Relaxed structures: Cs2PaF7

One point defect at a time was put into Cs2PaF7: F vacancy (site 1 of 4); H interstitial; Li interstitial. The perfect cell has 40 atoms. Its lattice was held, and the atoms relaxed.

Cs2PaF7 (C2/c), relaxed in PBEsol:
{"group": "C2/c", "cell": {"a": 14.395, "b": 7.254, "c": 8.295, "beta": 122.95}, "sites": [["Cs", "8f", 0.1706, 0.0116, 0.6163], ["F", "4e", 0, 0.164, 0.75], ["F", "8f", 0.0689, 0.3766, 0.5773], ["F", "8f", 0.1054, 0.2994, 0.2892], ["F", "8f", 0.1634, 0.3811, 0.976], ["Pa", "4e", 0, 0.4689, 0.75]]}

A neutral F vacancy (site 1 of 4) in Cs2PaF7 (C2/c), 40-atom cell, spin-polarized, relaxed in PBEsol:
39
Lattice="7.1975 -3.6272 -0.0357 2.7204 3.6272 6.9476 -4.4772 -7.2543 6.9833" pbc="T T T"
F 0.24 -2.099 2.037
Cs 2.991 -3.535 2.654
F 4.344 -0.846 2.942
F 0.247 -4.44 3.329
F 2.463 0.885 3.636
F 5.585 -6.345 4.004
Cs 6.901 -3.819 4.354
F 2.487 -1.467 4.919
Pa 3.818 -7.053 5.222
Pa 3.851 0.212 5.172
F 3.764 -4.827 5.268
F -2.026 -5.107 5.523
F 5.216 -1.471 5.459
Cs 7.952 -0.204 5.874
Cs 0.798 -3.639 6.132
F 2.096 0.912 6.399
F 1.933 -6.372 6.47
F 5.25 0.88 6.696
F 5.191 -6.384 6.766
F 0.25 -0.834 7.154
F 0.525 -8.62 7.468
F 3.327 -8.119 7.476
F 3.388 -0.846 7.491
Cs -2.531 -7.192 7.765
Cs 4.675 -3.481 7.762
F 0.097 -5.727 8.276
F 7.482 -2.091 8.375
Pa 1.601 -7.227 8.688
F 1.61 -2.413 8.731
Pa 1.609 -0.18 8.713
F 3.062 -5.687 9.074
Cs -1.42 -3.495 9.616
F 7.011 -4.479 9.878
F 2.718 -8.533 9.975
F 5.168 -2.752 10.629
F 1.246 -6.335 10.902
Cs 2.427 -3.636 11.326
F 5.169 -5.101 11.88
F -0.581 -4.808 12.121

A neutral H interstitial in Cs2PaF7 (C2/c), 40-atom cell, spin-polarized, relaxed in PBEsol:
41
Lattice="7.1975 -3.6272 -0.0357 2.7204 3.6272 6.9476 -4.4772 -7.2543 6.9833" pbc="T T T"
F 6.15 -2.433 1.694
F 0.045 -2.069 1.881
Cs 3.123 -3.655 2.571
F 4.395 -0.941 2.96
H 1.68 -1.417 3.159
F 0.231 -4.379 3.281
F 2.535 0.8 3.639
F 5.541 -6.302 3.93
Cs 6.822 -3.625 4.32
F 2.646 -1.53 5.033
Pa 3.843 -7.021 5.191
F 3.794 -4.807 5.196
Pa 3.877 0.238 5.23
F -1.979 -5.05 5.487
F 5.29 -1.383 5.538
Cs 0.807 -3.714 6.114
Cs 8.039 -0.084 6.117
F 2.064 -6.371 6.395
F 2.021 0.831 6.353
F 5.192 -6.36 6.734
F 5.205 0.948 6.773
F 0.279 -8.132 7.138
F 0.258 -0.946 7.105
F 3.401 -8.112 7.478
F 3.43 -0.817 7.51
Cs -2.526 -7.12 7.747
Cs 4.614 -3.537 7.725
F 7.341 -2.249 8.292
F 0.256 -5.812 8.423
Pa 1.579 -0.223 8.65
Pa 1.618 -7.476 8.692
F 1.681 -2.433 8.673
F 2.942 -5.781 8.948
Cs -1.441 -3.555 9.615
F -0.14 -0.931 9.895
F 2.964 -8.085 10.267
F 5.214 -2.792 10.563
F 1.124 -6.315 10.971
Cs 2.432 -3.689 11.242
F 5.247 -5.095 11.887
F -0.689 -4.805 12.198

A neutral Li interstitial in Cs2PaF7 (C2/c), 40-atom cell, spin-polarized, relaxed in PBEsol:
41
Lattice="7.1975 -3.6272 -0.0357 2.7204 3.6272 6.9476 -4.4772 -7.2543 6.9833" pbc="T T T"
F 5.963 -2.447 1.677
F 0.677 -2.068 2.358
Cs 3.13 -3.844 2.467
F 4.027 -0.981 2.802
Li 2.115 -1.182 3.238
F 0.372 -4.533 3.366
F 2.227 0.628 3.731
F -1.483 -2.786 4.069
Cs 6.587 -3.643 4.318
F 2.499 -1.568 4.983
F 3.854 -4.841 5.1
Pa 3.823 -7.072 5.18
Pa 3.838 0.248 5.303
F -1.984 -5.103 5.513
F 5.218 -1.424 5.534
Cs 7.99 -0.069 6.018
Cs 0.756 -3.684 6.179
F 2.034 -6.35 6.317
F 2.251 1.055 6.641
F 5.27 1.023 6.698
F 5.158 -6.373 6.752
F 0.214 -8.102 7.026
F 0.339 -0.669 7.227
F 3.294 -8.126 7.434
Cs -2.625 -7.058 7.532
F 3.518 -0.816 7.518
Cs 4.572 -3.617 7.709
F 0.107 -5.814 8.376
F 7.785 -1.978 8.521
Pa 1.484 -7.485 8.648
F 1.734 -2.375 8.658
Pa 1.738 -0.16 8.805
F 2.825 -5.784 8.896
Cs -1.545 -3.533 9.566
F -0.073 -0.896 9.915
F 2.873 -8.127 10.187
F 5.228 -2.869 10.501
F 1.009 -6.467 10.865
Cs 2.402 -3.74 11.167
F 5.231 -5.164 11.847
F -0.721 -4.812 12.012
